Relaxed structures from a DFT study of interstitial Ta in Nb2O5 (C2/c)

They can include metastable forms and reference structures, such as a clean host or a free molecule. Learned potentials proposed many of the starting structures, and made any amorphous part.

A periodic cell (Nb20O50Ta, charge +1), relaxed in DD-RSH-CAM:
71
Lattice="6.3972 -7.3394 0.0298 -7.8231 -2.4465 5.3619 -4.9713 -7.3394 -5.4214" pbc="T T T"
Nb -0.694 -13.481 -4.079
Nb -3.484 -11.072 -4.067
O -5.3 -6.808 -4.102
Nb -3.527 -6.225 -4.055
O -1.647 -15.044 -3.396
O -1.671 -10.173 -3.371
O 2.247 -12.061 -2.809
O -4.15 -9.597 -2.82
O -0.714 -12.553 -2.569
O -7.101 -10.106 -2.637
O -0.689 -7.667 -2.606
O -3.164 -11.977 -1.999
O 3.174 -9.559 -1.977
O -3.174 -7.085 -2.048
Nb -4.203 -13.488 -1.361
O -5.981 -12.869 -1.383
Nb -1.418 -11.019 -1.406
O 0.376 -10.446 -1.382
Nb -7.742 -8.633 -1.417
Nb -4.172 -8.596 -1.352
O -5.966 -7.995 -1.396
Nb -1.393 -6.156 -1.369
Nb 2.199 -6.124 -1.351
O 0.416 -5.538 -1.39
Nb 2.163 -11.114 -1.306
O -8.769 -11.959 -0.759
O -2.346 -14.379 -0.694
O -2.371 -9.513 -0.718
O -2.386 -4.642 -0.697
O 3.982 -7.036 -0.646
O -4.882 -5.208 -0.166
O -4.844 -15.003 -0.125
O -4.857 -10.125 -0.141
O 1.557 -7.634 -0.123
O 1.525 -2.76 -0.11
O -7.825 -14.445 0.081
O -7.804 -9.577 0.071
O -1.355 -7.109 0.104
O -1.436 -2.294 0.109
O -1.349 -11.866 0.261
O -10.286 -10.167 0.645
O -3.937 -7.721 0.647
O -3.874 -12.642 0.654
O 2.499 -5.26 0.685
O -3.899 -2.824 0.654
O -6.729 -6.839 1.25
Nb -8.549 -6.37 1.202
O -6.698 -11.705 1.312
Nb -8.499 -11.098 1.296
Nb -4.903 -11.116 1.319
O -0.195 -9.281 1.285
Nb -2.12 -8.541 1.316
Nb -2.089 -3.769 1.305
Nb 1.619 -8.593 1.354
Ta -4.911 -6.197 1.364
O -0.296 -4.378 1.352
O -3.079 -10.271 2.007
O -9.495 -7.766 1.972
O -3.124 -5.284 1.983
Nb -1.032 -10.911 2.111
O -5.662 -4.67 2.452
O -5.528 -9.59 2.559
O 0.822 -7.152 2.599
O -8.469 -5.255 2.7
O -2.118 -7.661 2.853
O -4.631 -7.036 3.326
O -4.582 -2.144 3.375
Nb -3.004 -11.053 4.044
Nb -2.815 -6.135 4.013
Nb -5.579 -3.618 4.099
O -7.491 -3.106 4.076

A periodic cell (Nb20O50Ta, charge +4, net moment 1 μB), relaxed in DD-RSH-CAM:
71
Lattice="6.3972 -7.3394 0.0298 -7.8231 -2.4465 5.3619 -4.9713 -7.3394 -5.4214" pbc="T T T"
Nb -0.728 -13.618 -4.162
O -5.319 -6.753 -4.071
Nb -3.527 -11.101 -4.007
Nb -3.506 -6.148 -4.015
O -1.691 -15.052 -3.409
O -1.722 -10.126 -3.353
O -4.204 -9.556 -2.769
O 2.199 -12.004 -2.727
O -7.062 -10.092 -2.597
O -0.739 -12.558 -2.545
O -0.762 -7.634 -2.523
O -3.203 -11.896 -2.022
O 3.18 -9.46 -1.995
O -3.237 -7.028 -1.994
Nb -1.454 -10.818 -1.464
Nb -7.903 -8.781 -1.446
O -6.06 -7.809 -1.396
Nb -4.202 -13.418 -1.33
O -5.966 -12.802 -1.314
Nb 2.237 -10.931 -1.312
O 0.373 -10.409 -1.32
Nb -4.209 -8.57 -1.321
Nb -1.476 -6.152 -1.306
O 0.329 -5.492 -1.332
Nb 2.065 -6.15 -1.242
Nb -6.66 -5.949 -0.806
O -2.13 -14.308 -0.716
O -8.819 -11.918 -0.674
O -2.441 -9.397 -0.64
O 3.974 -6.998 -0.607
O -2.495 -4.584 -0.629
O -4.751 -14.921 -0.08
O -4.929 -10.022 -0.098
O 1.462 -7.636 -0.079
O -5.026 -5.303 -0.149
O 1.484 -2.729 -0.05
O -7.834 -14.411 0.147
O -1.469 -11.967 0.083
O -7.837 -9.543 0.135
O -1.494 -2.194 0.124
O -1.476 -7.07 0.188
O -3.881 -12.562 0.73
O -10.327 -10.111 0.693
O 2.45 -5.25 0.725
O -3.978 -2.82 0.702
O -3.959 -7.671 0.752
O -6.719 -6.64 1.195
Nb -8.532 -11.019 1.338
O -0.355 -4.34 1.343
Nb -2.125 -3.707 1.283
O -6.73 -11.637 1.354
Nb -4.963 -10.991 1.388
O -0.365 -9.198 1.405
Nb -2.164 -8.582 1.415
Nb 1.416 -8.633 1.403
Nb -8.678 -6.121 1.431
Ta -4.824 -6.22 1.651
O -3.168 -5.22 2.032
O -3.142 -10.117 2.074
O -9.541 -7.666 2.052
O -5.63 -9.535 2.615
O -5.646 -4.623 2.625
O 0.826 -7.11 2.662
O -2.202 -7.571 2.875
O -8.527 -5.162 2.884
O -4.708 -7.018 3.417
O -4.641 -2.14 3.405
Nb -2.822 -10.963 4.05
Nb -2.782 -6.077 4.134
Nb -5.688 -3.721 4.146
O -7.452 -3.015 4.098

A periodic cell (Nb20O50Ta, charge +2, net moment 1 μB), relaxed in DD-RSH-CAM:
71
Lattice="6.3972 -7.3394 0.0298 -7.8231 -2.4465 5.3619 -4.9713 -7.3394 -5.4214" pbc="T T T"
Nb -0.693 -13.477 -4.067
Nb -3.484 -11.081 -4.074
O -5.305 -6.814 -4.107
Nb -3.536 -6.22 -4.056
O -1.669 -15.051 -3.398
O -1.67 -10.174 -3.378
O 2.242 -12.055 -2.803
O -4.157 -9.598 -2.844
O -0.712 -12.556 -2.562
O -7.11 -10.119 -2.629
O -0.689 -7.658 -2.605
O -3.175 -7.078 -2.051
O -3.166 -11.977 -2.005
O 3.215 -9.556 -1.986
Nb -4.216 -13.483 -1.368
O -5.993 -12.868 -1.384
Nb -1.42 -11.012 -1.412
O 0.38 -10.435 -1.386
Nb -7.737 -8.644 -1.416
Nb -4.169 -8.602 -1.384
O -5.968 -8.001 -1.4
Nb -1.395 -6.139 -1.383
O 0.414 -5.534 -1.398
Nb 2.157 -11.112 -1.304
Nb 4.794 -8.618 -1.264
Nb 2.192 -6.118 -1.348
O -2.348 -14.376 -0.693
O -8.77 -11.958 -0.744
O -2.37 -9.505 -0.732
O -2.382 -4.629 -0.692
O 3.975 -7.055 -0.627
O -4.883 -5.204 -0.161
O -4.846 -14.996 -0.122
O -4.833 -10.113 -0.135
O 1.537 -7.643 -0.123
O 1.516 -2.766 -0.113
O -7.831 -14.453 0.089
O -7.805 -9.577 0.076
O -1.364 -7.086 0.106
O -1.446 -2.268 0.147
O -1.309 -11.877 0.245
O -3.862 -12.636 0.648
O -10.291 -10.162 0.649
O -3.937 -7.718 0.636
O 2.496 -5.271 0.679
O -3.911 -2.819 0.662
O -6.738 -6.853 1.25
Nb -8.556 -6.377 1.173
O -6.675 -11.689 1.311
Nb -8.489 -11.097 1.304
Nb -4.883 -11.107 1.318
O -0.248 -9.321 1.32
Nb -2.168 -8.469 1.29
Nb -2.103 -3.801 1.328
Nb 1.622 -8.581 1.36
Ta -4.925 -6.214 1.352
O -0.309 -4.378 1.35
O -2.969 -10.264 2.004
O -9.498 -7.749 1.981
O -3.146 -5.29 1.991
Nb -0.919 -10.979 2.101
O -5.669 -4.715 2.468
O -5.485 -9.594 2.569
O 0.8 -7.158 2.597
O -8.431 -5.213 2.673
O -2.138 -7.645 2.844
O -4.635 -7.04 3.328
O -4.589 -2.155 3.376
Nb -2.829 -6.129 4.032
O -7.521 -3.119 4.016
Nb -5.574 -3.613 4.124
